Relaxed structures: MgSiN2

In MgSiN2, one Mg atom in 8 was replaced by Hf or Ir. All runs used one cell of 32 atoms, in which the atoms and the lattice relaxed.

Hf substituting for Mg in MgSiN2 (Pna21), 1 in 8, spin-polarized, relaxed in HSE06:
32
Lattice="-5.2835 -0.0038 -4.9784 5.3043 0.0068 -5.0006 0.0039 -6.5093 -4.9876" pbc="T T T"
N 0.596 -5.512 -12.801
Si -0.331 -4.088 -12.404
N -2.771 -5.874 -10.702
N 2.44 -5.881 -10.659
N -0.21 -3.902 -10.662
Mg 0.474 -5.715 -9.967
Mg 3.08 -4.017 -9.971
Mg -2.161 -4.022 -9.948
Si 0.38 -2.463 -9.908
N 0.276 -2.646 -8.183
N -2.369 -0.628 -8.184
N -2.068 -4.264 -7.861
N 3.25 -4.25 -7.875
N 0.611 -5.484 -7.77
Si 2.344 -5.684 -7.451
Mg -3.09 -2.446 -7.463
Mg 2.211 -2.444 -7.474
Mg -0.412 -0.798 -7.483
Si -3.008 -5.69 -7.406
Si -0.388 -4.051 -7.422
N -0.307 -3.772 -5.706
N -3.233 -2.201 -5.357
N 2.041 -2.236 -5.373
N 4.638 -1.145 -5.424
N -0.561 -0.996 -5.323
Hf 0.43 -5.736 -5.233
Si 0.371 -2.415 -4.893
Si -2.25 -0.809 -4.893
Si 3.001 -0.843 -4.933
N 0.261 -2.65 -3.176
N -2.39 -0.612 -3.174
Mg -0.464 -0.829 -2.508

Hf substituting for Mg in MgSiN2 (Pna21), 1 in 8, spin-polarized, relaxed in PBEsol:
32
Lattice="-5.2927 -0.0059 -4.9929 5.3104 0.0035 -5.0117 0.003 -6.5317 -5.0039" pbc="T T T"
N 0.589 -5.53 -12.876
Si -0.339 -4.104 -12.443
N -2.797 -5.9 -10.726
N 2.428 -5.899 -10.691
N -0.218 -3.915 -10.694
Mg 0.463 -5.733 -9.981
Mg -2.175 -4.038 -9.976
Mg 3.082 -4.041 -9.996
Si 0.384 -2.472 -9.933
N 0.272 -2.66 -8.201
N -2.368 -0.636 -8.204
N -2.076 -4.28 -7.887
N 3.245 -4.265 -7.895
N 0.601 -5.52 -7.776
Si 2.344 -5.709 -7.473
Mg -3.091 -2.459 -7.485
Mg 2.213 -2.459 -7.493
Mg -0.407 -0.805 -7.5
Si -3.018 -5.709 -7.434
Si -0.394 -4.075 -7.44
N -0.293 -3.804 -5.711
N -3.23 -2.222 -5.378
N 2.054 -2.241 -5.393
N 4.667 -1.119 -5.439
N -0.562 -1.001 -5.344
Hf 0.43 -5.755 -5.234
Si 0.379 -2.424 -4.907
Si -2.259 -0.821 -4.904
Si 3.008 -0.838 -4.947
N 0.262 -2.654 -3.184
N -2.399 -0.62 -3.18
Mg -0.467 -0.835 -2.524

Hf substituting for Mg in MgSiN2 (Pna21), 1 in 8, spin-polarized, relaxed in r2SCAN:
32
Lattice="-5.2921 -0.0045 -4.9794 5.3198 0.0106 -5.0089 0.0045 -6.5116 -4.9902" pbc="T T T"
N 0.604 -5.512 -12.825
Si -0.325 -4.084 -12.417
N -2.771 -5.867 -10.706
N 2.438 -5.885 -10.669
N -0.204 -3.903 -10.673
Mg 0.478 -5.716 -9.972
Mg -2.153 -4.019 -9.954
Mg 3.091 -4.019 -9.989
Si 0.386 -2.466 -9.912
N 0.281 -2.649 -8.185
N -2.367 -0.626 -8.187
N -2.073 -4.264 -7.862
N 3.265 -4.249 -7.889
N 0.622 -5.481 -7.792
Si 2.352 -5.682 -7.46
Mg -3.095 -2.442 -7.466
Mg 2.221 -2.444 -7.486
Mg -0.41 -0.798 -7.491
Si -3.012 -5.694 -7.407
Si -0.386 -4.057 -7.421
N -0.304 -3.774 -5.703
N -3.241 -2.199 -5.357
N 2.046 -2.239 -5.378
N 4.648 -1.145 -5.419
N -0.56 -0.995 -5.334
Hf 0.438 -5.742 -5.243
Si 0.373 -2.412 -4.896
Si -2.248 -0.808 -4.897
Si 3.007 -0.842 -4.936
N 0.263 -2.646 -3.176
N -2.392 -0.612 -3.177
Mg -0.462 -0.82 -2.496

Hf substituting for Mg in MgSiN2 (Pna21), 1 in 8, spin-polarized, relaxed in r2SCAN+rVV10:
32
Lattice="-5.2824 -0.0044 -4.9678 5.3122 0.0125 -4.9994 0.0044 -6.5027 -4.9784" pbc="T T T"
N 0.603 -5.504 -12.806
Si -0.323 -4.077 -12.391
N -2.764 -5.854 -10.678
N 2.432 -5.875 -10.643
N -0.2 -3.899 -10.648
Mg 3.083 -4.012 -9.97
Mg 0.477 -5.708 -9.945
Mg -2.147 -4.01 -9.934
Si 0.388 -2.462 -9.89
N 0.283 -2.642 -8.164
N -2.36 -0.626 -8.166
N 3.259 -4.24 -7.874
N 0.62 -5.472 -7.779
N -2.072 -4.255 -7.846
Mg 2.222 -2.439 -7.471
Mg -0.406 -0.796 -7.474
Si -3.007 -5.686 -7.39
Si 2.348 -5.672 -7.443
Si -0.387 -4.051 -7.404
Mg -3.088 -2.437 -7.449
N -0.306 -3.77 -5.687
N 2.045 -2.238 -5.368
N 4.64 -1.144 -5.409
N -3.233 -2.195 -5.346
N -0.556 -0.991 -5.325
Hf 0.435 -5.737 -5.232
Si 0.374 -2.408 -4.885
Si -2.241 -0.806 -4.886
Si 3.002 -0.841 -4.926
N 0.263 -2.64 -3.167
N -2.386 -0.613 -3.168
Mg -0.458 -0.816 -2.488

Ir substituting for Mg in MgSiN2 (Pna21), 1 in 8, spin-polarized, relaxed in HSE06:
32
Lattice="-5.2337 0.0229 -4.9178 5.2396 -0.0078 -4.924 0.0215 -6.5681 -4.9111" pbc="T T T"
N 0.573 -5.508 -12.81
Si -0.346 -4.098 -12.263
N -2.701 -5.98 -10.506
N 2.32 -5.967 -10.54
N -0.211 -3.95 -10.525
Mg 0.412 -5.763 -9.773
Mg -2.223 -4.095 -9.849
Mg 3.063 -4.139 -9.84
Si 0.4 -2.497 -9.792
N 0.276 -2.676 -8.07
N -2.042 -4.308 -7.752
N 3.181 -4.306 -7.734
N 0.563 -5.541 -7.499
Mg -0.394 -0.774 -7.475
Si -2.982 -5.741 -7.352
Mg -3.023 -2.455 -7.387
Mg 2.199 -2.48 -7.368
Si 2.326 -5.754 -7.271
Si -0.384 -4.05 -7.296
N -0.277 -3.739 -5.597
N -3.15 -2.277 -5.288
N 2.082 -2.252 -5.273
N 4.678 -1.132 -5.276
N -0.527 -0.99 -5.276
Ir 0.378 -5.639 -5.153
Si 2.998 -0.815 -4.873
Si 0.403 -2.383 -4.819
Si -2.227 -0.855 -4.838
N 2.855 -0.608 -3.155
N 0.257 -2.645 -3.109
N -2.364 -0.629 -3.12
Mg -0.441 -0.829 -2.395

Ir substituting for Mg in MgSiN2 (Pna21), 1 in 8, spin-polarized, relaxed in PBEsol:
32
Lattice="-5.2424 0.0292 -4.9273 5.2466 -0.0106 -4.9318 0.0264 -6.5883 -4.9175" pbc="T T T"
N 0.578 -5.516 -12.852
Si -0.344 -4.105 -12.286
N 2.311 -5.985 -10.558
N -2.715 -6.018 -10.517
N -0.22 -3.962 -10.539
Mg -2.248 -4.111 -9.871
Mg 0.404 -5.777 -9.778
Mg 3.066 -4.171 -9.848
Si 0.4 -2.503 -9.807
N 0.277 -2.677 -8.078
N -2.046 -4.319 -7.773
N 3.183 -4.32 -7.738
N 0.568 -5.553 -7.51
Mg -0.388 -0.768 -7.499
Si -2.984 -5.757 -7.369
Mg -3.019 -2.462 -7.401
Mg 2.207 -2.491 -7.376
Si 2.332 -5.776 -7.281
Si -0.387 -4.06 -7.31
N -0.286 -3.749 -5.601
N -3.149 -2.299 -5.296
N 2.095 -2.258 -5.283
N 4.702 -1.118 -5.274
N -0.525 -0.991 -5.296
Ir 0.407 -5.62 -5.169
Si 3.009 -0.809 -4.885
Si 0.41 -2.385 -4.826
Si -2.226 -0.873 -4.844
N 2.859 -0.613 -3.159
N 0.258 -2.644 -3.109
N -2.364 -0.634 -3.12
Mg -0.434 -0.822 -2.386

Ir substituting for Mg in MgSiN2 (Pna21), 1 in 8, spin-polarized, relaxed in r2SCAN:
32
Lattice="-5.2383 0.025 -4.9276 5.2448 -0.0083 -4.9345 0.0234 -6.5757 -4.9202" pbc="T T T"
N 0.575 -5.513 -12.822
Si -0.346 -4.098 -12.282
N 2.324 -5.975 -10.56
N -2.699 -5.996 -10.533
N -0.215 -3.953 -10.543
Mg -2.235 -4.104 -9.871
Mg 3.072 -4.15 -9.857
Mg 0.414 -5.767 -9.793
Si 0.401 -2.501 -9.809
N 0.278 -2.675 -8.085
N -2.043 -4.312 -7.77
N 3.184 -4.31 -7.747
N 0.568 -5.543 -7.53
Mg -0.395 -0.774 -7.489
Si -2.98 -5.748 -7.363
Mg -3.025 -2.458 -7.401
Mg 2.203 -2.482 -7.383
Si 2.329 -5.762 -7.288
Si -0.383 -4.053 -7.315
N -0.28 -3.734 -5.614
N -3.151 -2.283 -5.297
N 2.085 -2.254 -5.285
N 4.684 -1.136 -5.288
N -0.525 -0.991 -5.287
Ir 0.378 -5.631 -5.153
Si 3.002 -0.817 -4.883
Si 0.407 -2.384 -4.828
Si -2.226 -0.859 -4.847
N 2.859 -0.61 -3.163
N 0.258 -2.647 -3.116
N -2.364 -0.628 -3.127
Mg -0.438 -0.825 -2.398

Ir substituting for Mg in MgSiN2 (Pna21), 1 in 8, spin-polarized, relaxed in r2SCAN+rVV10:
32
Lattice="-5.2266 0.0247 -4.9179 5.2334 -0.0074 -4.9252 0.0228 -6.571 -4.9103" pbc="T T T"
N 0.569 -5.51 -12.798
Si -0.347 -4.095 -12.259
N -2.694 -5.988 -10.51
N 2.317 -5.969 -10.538
N -0.216 -3.95 -10.521
Mg -2.232 -4.1 -9.852
Mg 0.41 -5.761 -9.77
Mg 3.063 -4.146 -9.84
Si 0.402 -2.498 -9.791
N 0.278 -2.671 -8.068
N -2.042 -4.308 -7.755
N 3.173 -4.305 -7.734
N 0.563 -5.54 -7.518
Mg -0.391 -0.774 -7.471
Mg -3.014 -2.456 -7.388
Mg 2.201 -2.479 -7.37
Si 2.322 -5.757 -7.274
Si -2.976 -5.744 -7.349
Si -0.383 -4.049 -7.301
N -0.277 -3.733 -5.602
N -3.141 -2.283 -5.289
N 2.085 -2.253 -5.275
N 4.677 -1.133 -5.28
N -0.521 -0.988 -5.279
Ir 0.37 -5.633 -5.143
Si 2.997 -0.814 -4.874
Si 0.408 -2.382 -4.819
Si -2.22 -0.858 -4.839
N 2.854 -0.61 -3.155
N 0.258 -2.645 -3.108
N -2.359 -0.628 -3.119
Mg -0.434 -0.826 -2.396
